Relaxed structures: SbScSe2Te

In SbScSe2Te, every Sc atom was replaced by Al, In or Bi. Each began in the structure of SbScSe2Te, and the atoms and the lattice relaxed within its symmetry.

SbAlSe2Te (R3m), held on the lattice of SbScSe2Te, relaxed in PBE+D3(BJ):
{"group": "R3m", "cell": {"a": 3.984, "c": 28.632}, "sites": [["Al", "3a", 0, 0, 0.4002], ["Sb", "3a", 0, 0, 0.6104], ["Se", "3a", 0, 0, 0.0128], ["Se", "3a", 0, 0, 0.2227], ["Te", "3a", 0, 0, 0.783]]}
